Relaxed structures: MgScAlO4

Films of MgScAlO4 with (11-20) faces were cut to different thicknesses. Each has the bulk's composition, and bare surfaces. Indices refer to the conventional cell of the ordered crystal (R3m). The in-plane lattice was held at the bulk's, and all atoms relaxed.

The (11-20) surface of MgScAlO4 (R3m), 4.9 Å film, relaxed in PBEsol (VASP):
21
Lattice="8.4875 0 0 -1.2382 5.4768 0 0 0 16.2418" pbc="T T F"
O 0.912 1.226 6.425
O 4.389 1.859 6.371
Mg 4.62 3.788 6.521
Al 2.617 1.748 6.644
Sc -0.379 2.807 6.636
O 2.343 3.518 6.57
O 6.582 4.111 6.576
O 2.892 0.693 8.121
Mg 5.205 1.233 8.121
O 7.248 1.665 8.121
O 0.292 3.942 8.121
Al 2.174 4.414 8.121
O 4.045 4.777 8.121
Sc 7.254 5.412 8.121
Al 2.617 1.748 9.598
Sc -0.379 2.807 9.606
O 2.343 3.518 9.671
Mg 4.62 3.788 9.721
O 6.582 4.111 9.666
O 0.912 1.226 9.816
O 4.389 1.859 9.871

The (11-20) surface of MgScAlO4 (R3m), 6.5 Å film, relaxed in PBEsol (VASP):
28
Lattice="8.4875 0 0 -1.2382 5.4768 0 0 0 17.8628" pbc="T T F"
O 4.307 1.929 6.306
O 0.943 1.098 6.459
Mg 4.804 3.762 6.52
O 6.698 4.083 6.53
O 2.004 3.419 6.633
Al 2.59 1.728 6.689
Sc -0.2 2.864 6.8
Sc 8.471 0.005 7.936
Mg 5.203 1.2 7.994
O 7.169 1.653 8.025
O 3.997 4.697 8.034
Al 2.099 4.39 8.118
O 3.046 0.731 8.183
O 0.246 4.042 8.349
O 0.866 1.303 9.514
Al 2.718 1.652 9.744
O 2.427 3.47 9.68
O 4.616 1.959 9.829
O 6.55 4.391 9.837
Sc 7.852 2.743 9.926
Mg 4.584 3.938 9.869
Sc 0.419 0.126 11.063
O 2.623 0.68 11.23
Al 1.971 4.467 11.174
Mg 5.423 1.024 11.343
O 7.317 1.345 11.333
O 0.324 3.836 11.403
O 3.688 4.668 11.557

The (11-20) surface of MgScAlO4 (R3m), 8.1 Å film, relaxed in PBEsol (VASP):
35
Lattice="8.4875 0 0 -1.2382 5.4768 0 0 0 19.4837" pbc="T T F"
O 4.307 1.933 6.326
O 0.947 1.091 6.446
Mg 4.832 3.768 6.521
O 1.994 3.412 6.629
O 6.721 4.093 6.566
Al 2.587 1.723 6.686
Sc -0.182 2.856 6.726
Sc 0.071 0.004 8.044
Mg 5.215 1.196 7.98
O 7.204 1.636 8.008
O 3.946 4.71 7.977
Al 2.091 4.368 8.138
O 2.965 0.703 8.191
O 0.264 3.959 8.333
O 0.857 1.264 9.742
Al 2.689 1.625 9.742
O 4.634 1.979 9.742
Sc 7.764 2.732 9.742
O 2.473 3.486 9.742
Mg 4.58 3.96 9.742
O 6.487 4.427 9.742
O 0.264 3.959 11.15
O 2.965 0.703 11.293
Al 2.091 4.368 11.346
Sc 0.071 0.004 11.439
Mg 5.215 1.196 11.503
O 7.204 1.636 11.476
O 3.946 4.71 11.507
Al 2.587 1.723 12.798
Sc -0.182 2.856 12.758
O 1.994 3.412 12.854
O 6.721 4.093 12.917
O 0.947 1.091 13.037
Mg 4.832 3.768 12.962
O 4.307 1.933 13.158
